Relaxed structures from a DFT study of InGaZnO4 (R3m) with Hf on 6.25% of the Zn sites (7.7×10²⁰ cm⁻³); crystal with Ga and Zn in separate layers, periodic array of neutral dopants, at the undoped r2SCAN lattice

They can include metastable forms, forms that only their symmetry keeps from distorting, and reference structures, such as a clean host or a free molecule. Many lattices were held, and may come from another functional.

A doped cell (16 Ga, 1 Hf, 16 In, 64 O and 15 Zn atoms), relaxed in r2SCAN on the undoped crystal's lattice:
112
Lattice="-6.6213 3.8228 8.5883 6.6213 3.8228 8.5883 0 7.6456 -8.5883" pbc="T T T"
O 0 7.659 -6.066
O 0 3.841 -4.107
O -1.64 6.681 -4.107
O 1.64 6.681 -4.107
O -3.291 9.567 -4.109
O 0 9.604 -4.13
O 3.291 9.567 -4.109
In 0 7.684 -3.114
O -1.639 8.583 -1.988
O 1.639 8.583 -1.988
O 0 5.734 -1.945
Hf 0 5.734 0.026
Zn -1.715 8.667 -0.034
Zn 1.715 8.667 -0.034
O 0 1.912 0.539
O -1.66 4.776 0.481
O 1.66 4.776 0.481
O -3.31 7.645 0.539
O 3.31 7.645 0.539
O 0 7.651 0.481
O -4.971 10.51 0.553
O -1.661 10.527 0.559
O 1.661 10.527 0.559
O 4.971 10.51 0.553
O 0 5.734 2.331
Ga 0 1.924 2.513
O -1.661 2.891 2.458
O 1.661 2.891 2.458
O -3.293 5.718 2.458
O 3.293 5.718 2.458
Ga -3.299 7.639 2.513
Ga 3.299 7.639 2.513
O -4.955 8.595 2.522
O -1.632 8.594 2.458
O 1.632 8.594 2.458
O 4.955 8.595 2.522
Ga -4.968 10.511 2.517
Ga -1.656 10.518 2.533
Ga 1.656 10.518 2.533
Ga 4.968 10.511 2.517
O -3.315 11.466 2.522
O 0 11.468 2.51
O 3.315 11.466 2.522
Ga -1.682 4.763 2.615
Ga 1.682 4.763 2.615
Ga 0 7.677 2.615
O -4.948 4.79 4.479
O -1.618 4.8 4.509
O 1.618 4.8 4.509
O 4.948 4.79 4.479
O -3.27 7.622 4.459
O 0 7.603 4.509
O 3.27 7.622 4.459
O -1.656 10.491 4.479
O 1.656 10.491 4.479
O 0 13.38 4.481
In -4.932 8.582 5.474
In 4.932 8.582 5.474
In -3.309 11.469 5.54
In 0 11.468 5.548
In 3.309 11.469 5.54
In -1.655 2.869 5.579
In 1.655 2.869 5.579
In -3.309 5.734 5.579
In 3.309 5.734 5.579
In -1.654 8.6 5.579
In 1.654 8.6 5.579
In 0 5.734 5.667
O -3.312 3.822 6.615
O 0 3.804 6.643
O 3.312 3.822 6.615
O -4.973 6.713 6.601
O -1.671 6.699 6.643
O 1.671 6.699 6.643
O 4.973 6.713 6.601
O -3.335 9.552 6.601
O 0 9.558 6.615
O 3.335 9.552 6.601
O -1.662 12.421 6.601
O 1.662 12.421 6.601
Zn -3.319 3.818 8.58
Zn 0 3.831 8.607
Zn 3.319 3.818 8.58
Zn -4.939 6.605 8.554
Zn 4.939 6.605 8.554
Zn -1.648 6.686 8.607
Zn 1.648 6.686 8.607
Zn -3.224 9.576 8.554
Zn 0 9.567 8.58
Zn 3.224 9.576 8.554
Zn -1.644 12.431 8.564
Zn 1.644 12.431 8.564
Zn 0 15.278 8.564
O -3.301 5.722 9.148
O 3.301 5.722 9.148
O -1.64 8.599 9.148
O 1.64 8.599 9.148
O 0 11.474 9.141
O 0 5.734 9.151
Ga -3.306 5.731 11.122
Ga 0 5.734 11.123
Ga 3.306 5.731 11.122
O -1.656 6.69 11.098
O 1.656 6.69 11.098
Ga -1.65 8.599 11.122
Ga 1.65 8.599 11.122
O 0 9.563 11.11
Ga 0 11.471 11.105
In -1.656 6.69 14.136
In 1.656 6.69 14.136
In 0 9.555 14.128
O 0 7.653 15.19
